Cubic GdRuAl3 from first principles

The starting structure is that of ErRuGa3 (Pm-3m), with Er replaced by Gd, and Ga replaced by Al.

VASP relaxed the atoms and the lattice in PBE+U, with PBE PAW potentials (Al, Ru_pv, Gd), a 520 eV cutoff, Gaussian smearing of 0.1 eV, U = 6 eV on Gd f and 4×4×4 k-points along the computed cell's own vectors. The spins are collinear and spin–orbit coupling is left out, so no moment has an orbital part. An atom's moment is the part within a sphere round it, so the atoms' moments needn't add up to the cell's. In a test, a search of spin orders like the one below ended with antiparallel spins for three in four known antiferromagnets, and with parallel ones for seven in eight ferromagnets.

Computing times, on virtual CPUs of a shared Intel Xeon server
Method | k-points | Work | Runs | Total CPU time
PBE+U (VASP) | 4×4×4 | 1 cell of 15 atoms, relaxed | 4 | 82 min
A total includes any relaxation, mostly from another method's geometry, and further runs for band edges, spin states, other properties or references, whose cells and meshes can differ.

The PBE+U formation energy is against the pure elements, each relaxed by the same method, and has no fitted corrections. In a test on known compounds, such values lay typically 0.05 eV per atom from measured enthalpies, and over 0.18 in one case of ten. It doesn't show whether the crystal is stable against other compounds.

The crystal is cubic (Pm-3m). Its 15-atom cell in JSON:
{"lattice_angstrom": [[6.4721, 0.0, 0.0], [0.0, 6.4721, 0.0], [0.0, 0.0, 6.4721]], "species": ["Al", "Al", "Al", "Al", "Al", "Al", "Al", "Al", "Al", "Ru", "Ru", "Ru", "Gd", "Gd", "Gd"], "fractional": [[0.5, 0.5, 0.5], [0.2083, 0.2083, 0.7917], [0.2083, 0.7917, 0.2083], [0.7917, 0.2083, 0.2083], [0.7917, 0.7917, 0.7917], [0.7917, 0.7917, 0.2083], [0.7917, 0.2083, 0.7917], [0.2083, 0.7917, 0.7917], [0.2083, 0.2083, 0.2083], [0.0, 0.0, 0.5], [0.0, 0.5, 0.0], [0.5, 0.0, 0.0], [0.5, 0.5, 0.0], [0.5, 0.0, 0.5], [0.0, 0.5, 0.5]]}

Spin moments in μB, in the same order of atoms:
PBE+U: 0.00 0.00 0.00 0.00 0.00 0.00 0.00 0.00 0.00 −0.02 −0.02 −0.02 6.91 6.91 −6.93

Net spin moment of the 15-atom cell: PBE+U gives 7.06 μB
Formation energy: PBE+U gives −0.549 eV/atom
Volume: PBE+U gives 18.07 Å³ per atom

In PBE+U the state given has antiparallel spins that don't cancel, and no gap or one of under 0.1 eV. Its spins started with sizes of 7 μB on Gd. The crystal was first relaxed from a start with parallel spins, and one other pattern of signs was then tried at that geometry. That lay 9 meV per atom of Gd below the first state, so it was relaxed in its turn and is the one given. The first had parallel spins, with a net moment of 21.16 μB for this cell. So small a difference leaves the true order open. The relaxation kept the symmetry of the atoms and their starting spins. Any distortions of under 0.02 Å were then averaged out.